Relaxed structures: InGaAl2P2Sb2

In InGaAl2P2Sb2, a fraction x of the P atoms was replaced by As. Every composition used one cell of 8 atoms with 2 of these sites, and the atoms and the lattice relaxed.

InGaAl2P2Sb2 (P2), relaxed in SCAN+rVV10 (VASP):
{"group": "P2", "cell": {"a": 5.857, "b": 5.931, "c": 5.879, "beta": 90.39}, "sites": [["Al", "1a", 0, 0.2811, 0], ["Al", "1b", 0, 0.7175, 0.5], ["Ga", "1d", 0.5, 0.2709, 0.5], ["In", "1c", 0.5, 0.7277, 0], ["P", "2e", 0.2416, 0.4916, 0.2599], ["Sb", "2e", 0.2379, 0.0098, 0.7413]]}

InGaAl2P2Sb2 (P2), relaxed in MS2 (VASP):
{"group": "P2", "cell": {"a": 5.872, "b": 5.929, "c": 5.896, "beta": 90.5}, "sites": [["Al", "1a", 0, 0.2841, 0], ["Al", "1b", 0, 0.7179, 0.5], ["Ga", "1d", 0.5, 0.266, 0.5], ["In", "1c", 0.5, 0.7279, 0], ["P", "2e", 0.2423, 0.4916, 0.2615], ["Sb", "2e", 0.2373, 0.0105, 0.7426]]}

InGaAl2P2Sb2 (P2), relaxed in r2SCANh (our DFT code):
{"group": "P2", "cell": {"a": 5.879, "b": 5.925, "c": 5.901, "beta": 90.38}, "sites": [["Al", "1a", 0, 0.2802, 0], ["Al", "1b", 0, 0.7193, 0.5], ["Ga", "1d", 0.5, 0.2706, 0.5], ["In", "1c", 0.5, 0.7265, 0], ["P", "2e", 0.2417, 0.4916, 0.2604], ["Sb", "2e", 0.2382, 0.0101, 0.7416]]}

InGaAl2AsPSb2 (P1), relaxed in PBEsol (our DFT code):
8
Lattice="5.9242 -0.0048 0.0052 -0.0049 5.9659 0.0019 -0.0349 0.0019 5.9535" pbc="T T T"
Al 5.884 1.65 1.457
In 2.978 4.359 1.472
Sb 4.503 0.058 3.033
As 1.415 2.93 3.039
Ga 2.964 1.588 4.492
Al 5.866 4.309 4.503
Sb 1.379 0.059 5.907
P 4.443 2.93 5.896

InGaAl2AsPSb2 (P1), relaxed in r2SCAN (our DFT code):
8
Lattice="5.947 -0.0046 0.0047 -0.0047 5.9849 0.0029 -0.0356 0.0029 5.9708" pbc="T T T"
Al 5.909 1.648 1.464
In 2.988 4.369 1.475
Sb 4.514 0.059 3.041
As 1.413 2.942 3.049
Ga 2.974 1.597 4.505
Al 5.89 4.33 4.514
Sb 1.386 0.061 5.924
P 4.47 2.94 5.914

InGaAl2AsPSb2 (P1), relaxed in SCAN+rVV10 (VASP):
8
Lattice="5.9223 -0.0085 0.0028 -0.0086 5.9622 0.0057 -0.0374 0.0058 5.9453" pbc="T T T"
Al 5.881 1.647 1.467
In 2.989 4.339 1.452
Sb 4.484 0.053 3.026
As 1.406 2.946 3.035
Ga 2.946 1.588 4.48
Al 5.861 4.317 4.501
Sb 1.38 0.062 5.913
P 4.452 2.921 5.884

InGaAl2AsPSb2 (P1), relaxed in r2SCANh (our DFT code):
8
Lattice="5.936 -0.0044 0.0046 -0.0045 5.9703 0.0027 -0.0356 0.0028 5.9564" pbc="T T T"
Al 5.898 1.643 1.461
In 2.982 4.358 1.471
Sb 4.503 0.058 3.033
As 1.412 2.936 3.041
Ga 2.968 1.594 4.494
Al 5.879 4.321 4.503
Sb 1.385 0.06 5.91
P 4.461 2.933 5.9

InGaAl2AsPSb2 (P1), relaxed in LDA (CP2K):
8
Lattice="5.8791 -0.0048 0.0064 -0.0048 5.9146 0.0024 -0.0335 0.0024 5.9101" pbc="T T T"
Al 5.841 1.628 1.45
In 2.954 4.319 1.461
Sb 4.465 0.058 3.009
As 1.399 2.905 3.02
Ga 2.943 1.574 4.461
Al 5.824 4.285 4.47
Sb 1.371 0.059 5.866
P 4.417 2.905 5.854

InGaAl2As2Sb2 (P2), relaxed in HSE06 (our DFT code):
{"group": "P2", "cell": {"a": 6.006, "b": 6.033, "c": 6.026, "beta": 90.21}, "sites": [["Al", "1a", 0, 0.2708, 0], ["Al", "1b", 0, 0.7295, 0.5], ["As", "2e", 0.2416, 0.4918, 0.2596], ["Ga", "1d", 0.5, 0.2632, 0.5], ["In", "1c", 0.5, 0.7343, 0], ["Sb", "2e", 0.2393, 0.0094, 0.742]]}

InGaAl2As2Sb2 (P2), relaxed in PBEsol (our DFT code):
{"group": "P2", "cell": {"a": 5.983, "b": 6.016, "c": 6.011, "beta": 90.2}, "sites": [["Al", "1a", 0, 0.2722, 0], ["Al", "1b", 0, 0.7284, 0.5], ["As", "2e", 0.2429, 0.4913, 0.26], ["Ga", "1d", 0.5, 0.2626, 0.5], ["In", "1c", 0.5, 0.7347, 0], ["Sb", "2e", 0.2387, 0.0097, 0.7417]]}

InGaAl2As2Sb2 (P2), relaxed in r2SCAN (our DFT code):
{"group": "P2", "cell": {"a": 6.004, "b": 6.034, "c": 6.027, "beta": 90.21}, "sites": [["Al", "1a", 0, 0.2714, 0], ["Al", "1b", 0, 0.729, 0.5], ["As", "2e", 0.2416, 0.4915, 0.26], ["Ga", "1d", 0.5, 0.2632, 0.5], ["In", "1c", 0.5, 0.734, 0], ["Sb", "2e", 0.2392, 0.0097, 0.7418]]}

InGaAl2As2Sb2 (P2), relaxed in SCAN+rVV10 (VASP):
{"group": "P2", "cell": {"a": 5.971, "b": 6.015, "c": 5.999, "beta": 90.18}, "sites": [["Al", "1a", 0, 0.2734, 0], ["Al", "1b", 0, 0.7261, 0.5], ["As", "2e", 0.2436, 0.4916, 0.2592], ["Ga", "1d", 0.5, 0.2608, 0.5], ["In", "1c", 0.5, 0.7379, 0], ["Sb", "2e", 0.2375, 0.0093, 0.7415]]}

InGaAl2As2Sb2 (P2), relaxed in MS2 (VASP):
{"group": "P2", "cell": {"a": 5.982, "b": 6.034, "c": 6.003, "beta": 90.42}, "sites": [["Al", "1a", 0, 0.2746, 0], ["Al", "1b", 0, 0.7312, 0.5], ["As", "2e", 0.2423, 0.4918, 0.2622], ["Ga", "1d", 0.5, 0.2586, 0.5], ["In", "1c", 0.5, 0.7315, 0], ["Sb", "2e", 0.2402, 0.0103, 0.7443]]}

InGaAl2As2Sb2 (P2), relaxed in r2SCANh (our DFT code):
{"group": "P2", "cell": {"a": 5.992, "b": 6.019, "c": 6.011, "beta": 90.22}, "sites": [["Al", "1a", 0, 0.2712, 0], ["Al", "1b", 0, 0.7291, 0.5], ["As", "2e", 0.2419, 0.4916, 0.2599], ["Ga", "1d", 0.5, 0.2633, 0.5], ["In", "1c", 0.5, 0.7341, 0], ["Sb", "2e", 0.2395, 0.0096, 0.7418]]}

InGaAl2As2Sb2 (P2), relaxed in LDA (CP2K):
{"group": "P2", "cell": {"a": 5.936, "b": 5.966, "c": 5.966, "beta": 90.17}, "sites": [["Al", "1a", 0, 0.2708, 0], ["Al", "1b", 0, 0.7303, 0.5], ["As", "2e", 0.2418, 0.4913, 0.2602], ["Ga", "1d", 0.5, 0.2626, 0.5], ["In", "1c", 0.5, 0.7343, 0], ["Sb", "2e", 0.2391, 0.0097, 0.742]]}
